Relaxed structures: Pt5AgSi

In Pt5AgSi, every Ag atom was replaced by Cu, Zn or Cd. Each began in the structure of Pt5AgSi, and the atoms and the lattice relaxed within its symmetry.

Pt5AgSi (P4/mmm), relaxed in r2SCAN (our DFT code):
{"group": "P4/mmm", "cell": {"a": 3.924, "c": 7.105}, "sites": [["Ag", "1c", 0.5, 0.5, 0], ["Pt", "1a", 0, 0, 0], ["Pt", "4i", 0, 0.5, 0.2958], ["Si", "1b", 0, 0, 0.5]]}

Pt5AgSi (P4/mmm), relaxed in PBEsol (our DFT code):
{"group": "P4/mmm", "cell": {"a": 3.909, "c": 7.036}, "sites": [["Ag", "1c", 0.5, 0.5, 0], ["Pt", "1a", 0, 0, 0], ["Pt", "4i", 0, 0.5, 0.2942], ["Si", "1b", 0, 0, 0.5]]}

Pt5AgSi (P4/mmm), relaxed in LDA+SOC (VASP):
{"group": "P4/mmm", "cell": {"a": 3.892, "c": 6.999}, "sites": [["Ag", "1c", 0.5, 0.5, 0], ["Pt", "1a", 0, 0, 0], ["Pt", "4i", 0, 0.5, 0.2929], ["Si", "1b", 0, 0, 0.5]]}

Pt5AgSi (P4/mmm), relaxed in SG4 (VASP):
{"group": "P4/mmm", "cell": {"a": 3.908, "c": 7.014}, "sites": [["Ag", "1c", 0.5, 0.5, 0], ["Pt", "1a", 0, 0, 0], ["Pt", "4i", 0, 0.5, 0.294], ["Si", "1b", 0, 0, 0.5]]}

Pt5AgSi (P4/mmm), relaxed in r2SCAN+SOC (our DFT code):
{"group": "P4/mmm", "cell": {"a": 3.923, "c": 7.098}, "sites": [["Ag", "1c", 0.5, 0.5, 0], ["Pt", "1a", 0, 0, 0], ["Pt", "4i", 0, 0.5, 0.2955], ["Si", "1b", 0, 0, 0.5]]}

Pt5AgSi (P4/mmm), relaxed in HSE06 (our DFT code):
{"group": "P4/mmm", "cell": {"a": 3.919, "c": 7.091}, "sites": [["Ag", "1c", 0.5, 0.5, 0], ["Pt", "1a", 0, 0, 0], ["Pt", "4i", 0, 0.5, 0.2965], ["Si", "1b", 0, 0, 0.5]]}

Pt5AgSi (P4/mmm), relaxed in HISS+SOC (our DFT code):
{"group": "P4/mmm", "cell": {"a": 3.912, "c": 7.041}, "sites": [["Ag", "1c", 0.5, 0.5, 0], ["Pt", "1a", 0, 0, 0], ["Pt", "4i", 0, 0.5, 0.2971], ["Si", "1b", 0, 0, 0.5]]}

Pt5CuSi (P4/mmm), relaxed in PBEsol (our DFT code):
{"group": "P4/mmm", "cell": {"a": 3.865, "c": 6.915}, "sites": [["Cu", "1c", 0.5, 0.5, 0], ["Pt", "1a", 0, 0, 0], ["Pt", "4i", 0, 0.5, 0.2862], ["Si", "1b", 0, 0, 0.5]]}

Pt5CuSi (P4/mmm), relaxed in SG4 (VASP):
{"group": "P4/mmm", "cell": {"a": 3.864, "c": 6.895}, "sites": [["Cu", "1c", 0.5, 0.5, 0], ["Pt", "1a", 0, 0, 0], ["Pt", "4i", 0, 0.5, 0.2862], ["Si", "1b", 0, 0, 0.5]]}

Pt5CuSi (P4/mmm), relaxed in r2SCAN+SOC (our DFT code):
{"group": "P4/mmm", "cell": {"a": 3.874, "c": 6.97}, "sites": [["Cu", "1c", 0.5, 0.5, 0], ["Pt", "1a", 0, 0, 0], ["Pt", "4i", 0, 0.5, 0.2868], ["Si", "1b", 0, 0, 0.5]]}

Pt5CuSi (P4/mmm), relaxed in HSE06 (our DFT code):
{"group": "P4/mmm", "cell": {"a": 3.868, "c": 6.983}, "sites": [["Cu", "1c", 0.5, 0.5, 0], ["Pt", "1a", 0, 0, 0], ["Pt", "4i", 0, 0.5, 0.2884], ["Si", "1b", 0, 0, 0.5]]}

Pt5CuSi (P4/mmm), relaxed in HISS+SOC (our DFT code):
{"group": "P4/mmm", "cell": {"a": 3.855, "c": 6.95}, "sites": [["Cu", "1c", 0.5, 0.5, 0], ["Pt", "1a", 0, 0, 0], ["Pt", "4i", 0, 0.5, 0.2888], ["Si", "1b", 0, 0, 0.5]]}

Pt5ZnSi (P4/mmm), relaxed in r2SCAN (our DFT code):
{"group": "P4/mmm", "cell": {"a": 3.895, "c": 6.988}, "sites": [["Pt", "1a", 0, 0, 0], ["Pt", "4i", 0, 0.5, 0.2893], ["Si", "1b", 0, 0, 0.5], ["Zn", "1c", 0.5, 0.5, 0]]}

Pt5ZnSi (P4/mmm), relaxed in PBEsol (our DFT code):
{"group": "P4/mmm", "cell": {"a": 3.885, "c": 6.929}, "sites": [["Pt", "1a", 0, 0, 0], ["Pt", "4i", 0, 0.5, 0.2884], ["Si", "1b", 0, 0, 0.5], ["Zn", "1c", 0.5, 0.5, 0]]}

Pt5ZnSi (P4/mmm), relaxed in SG4 (VASP):
{"group": "P4/mmm", "cell": {"a": 3.885, "c": 6.909}, "sites": [["Pt", "1a", 0, 0, 0], ["Pt", "4i", 0, 0.5, 0.2885], ["Si", "1b", 0, 0, 0.5], ["Zn", "1c", 0.5, 0.5, 0]]}

Pt5ZnSi (P4/mmm), relaxed in r2SCAN+SOC (our DFT code):
{"group": "P4/mmm", "cell": {"a": 3.894, "c": 6.98}, "sites": [["Pt", "1a", 0, 0, 0], ["Pt", "4i", 0, 0.5, 0.2887], ["Si", "1b", 0, 0, 0.5], ["Zn", "1c", 0.5, 0.5, 0]]}

Pt5ZnSi (P4/mmm), relaxed in HSE06 (our DFT code):
{"group": "P4/mmm", "cell": {"a": 3.887, "c": 6.993}, "sites": [["Pt", "1a", 0, 0, 0], ["Pt", "4i", 0, 0.5, 0.2909], ["Si", "1b", 0, 0, 0.5], ["Zn", "1c", 0.5, 0.5, 0]]}

Pt5ZnSi (P4/mmm), relaxed in HISS+SOC (our DFT code):
{"group": "P4/mmm", "cell": {"a": 3.87, "c": 6.964}, "sites": [["Pt", "1a", 0, 0, 0], ["Pt", "4i", 0, 0.5, 0.2907], ["Si", "1b", 0, 0, 0.5], ["Zn", "1c", 0.5, 0.5, 0]]}

Pt5CdSi (P4/mmm), relaxed in PBEsol (our DFT code):
{"group": "P4/mmm", "cell": {"a": 3.931, "c": 7.067}, "sites": [["Cd", "1c", 0.5, 0.5, 0], ["Pt", "1a", 0, 0, 0], ["Pt", "4i", 0, 0.5, 0.2963], ["Si", "1b", 0, 0, 0.5]]}

Pt5CdSi (P4/mmm), relaxed in LDA+SOC (VASP):
{"group": "P4/mmm", "cell": {"a": 3.918, "c": 7.026}, "sites": [["Cd", "1c", 0.5, 0.5, 0], ["Pt", "1a", 0, 0, 0], ["Pt", "4i", 0, 0.5, 0.2953], ["Si", "1b", 0, 0, 0.5]]}

Pt5CdSi (P4/mmm), relaxed in SG4 (VASP):
{"group": "P4/mmm", "cell": {"a": 3.933, "c": 7.049}, "sites": [["Cd", "1c", 0.5, 0.5, 0], ["Pt", "1a", 0, 0, 0], ["Pt", "4i", 0, 0.5, 0.2966], ["Si", "1b", 0, 0, 0.5]]}

Pt5CdSi (P4/mmm), relaxed in r2SCAN+SOC (our DFT code):
{"group": "P4/mmm", "cell": {"a": 3.943, "c": 7.125}, "sites": [["Cd", "1c", 0.5, 0.5, 0], ["Pt", "1a", 0, 0, 0], ["Pt", "4i", 0, 0.5, 0.297], ["Si", "1b", 0, 0, 0.5]]}

Pt5CdSi (P4/mmm), relaxed in HSE06 (our DFT code):
{"group": "P4/mmm", "cell": {"a": 3.929, "c": 7.158}, "sites": [["Cd", "1c", 0.5, 0.5, 0], ["Pt", "1a", 0, 0, 0], ["Pt", "4i", 0, 0.5, 0.2987], ["Si", "1b", 0, 0, 0.5]]}

Pt5CdSi (P4/mmm), relaxed in HISS+SOC (our DFT code):
{"group": "P4/mmm", "cell": {"a": 3.916, "c": 7.115}, "sites": [["Cd", "1c", 0.5, 0.5, 0], ["Pt", "1a", 0, 0, 0], ["Pt", "4i", 0, 0.5, 0.2985], ["Si", "1b", 0, 0, 0.5]]}

Pt5CdSi (P4/mmm), relaxed in optB88-vdW (SIESTA):
{"group": "P4/mmm", "cell": {"a": 3.986, "c": 7.23}, "sites": [["Cd", "1c", 0.5, 0.5, 0], ["Pt", "1a", 0, 0, 0], ["Pt", "4i", 0, 0.5, 0.2969], ["Si", "1b", 0, 0, 0.5]]}

Pt5CuSi (P4/mmm), held on the lattice of Pt5AgSi, relaxed in r2SCAN (our DFT code):
{"group": "P4/mmm", "cell": {"a": 3.924, "c": 7.105}, "sites": [["Cu", "1c", 0.5, 0.5, 0], ["Pt", "1a", 0, 0, 0], ["Pt", "4i", 0, 0.5, 0.2875], ["Si", "1b", 0, 0, 0.5]]}

Pt5CuSi (P4/mmm), held on the lattice of Pt5AgSi, relaxed in PBEsol (our DFT code):
{"group": "P4/mmm", "cell": {"a": 3.909, "c": 7.036}, "sites": [["Cu", "1c", 0.5, 0.5, 0], ["Pt", "1a", 0, 0, 0], ["Pt", "4i", 0, 0.5, 0.2861], ["Si", "1b", 0, 0, 0.5]]}

Pt5CuSi (P4/mmm), held on the lattice of Pt5AgSi, relaxed in SG4 (VASP):
{"group": "P4/mmm", "cell": {"a": 3.908, "c": 7.014}, "sites": [["Cu", "1c", 0.5, 0.5, 0], ["Pt", "1a", 0, 0, 0], ["Pt", "4i", 0, 0.5, 0.2862], ["Si", "1b", 0, 0, 0.5]]}

Pt5CuSi (P4/mmm), held on the lattice of Pt5AgSi, relaxed in r2SCAN+SOC (our DFT code):
{"group": "P4/mmm", "cell": {"a": 3.923, "c": 7.097}, "sites": [["Cu", "1c", 0.5, 0.5, 0], ["Pt", "1a", 0, 0, 0], ["Pt", "4i", 0, 0.5, 0.2869], ["Si", "1b", 0, 0, 0.5]]}

Pt5CuSi (P4/mmm), held on the lattice of Pt5AgSi, relaxed in HSE06 (our DFT code):
{"group": "P4/mmm", "cell": {"a": 3.919, "c": 7.091}, "sites": [["Cu", "1c", 0.5, 0.5, 0], ["Pt", "1a", 0, 0, 0], ["Pt", "4i", 0, 0.5, 0.2889], ["Si", "1b", 0, 0, 0.5]]}

Pt5CuSi (P4/mmm), held on the lattice of Pt5AgSi, relaxed in HISS+SOC (our DFT code):
{"group": "P4/mmm", "cell": {"a": 3.912, "c": 7.041}, "sites": [["Cu", "1c", 0.5, 0.5, 0], ["Pt", "1a", 0, 0, 0], ["Pt", "4i", 0, 0.5, 0.2894], ["Si", "1b", 0, 0, 0.5]]}
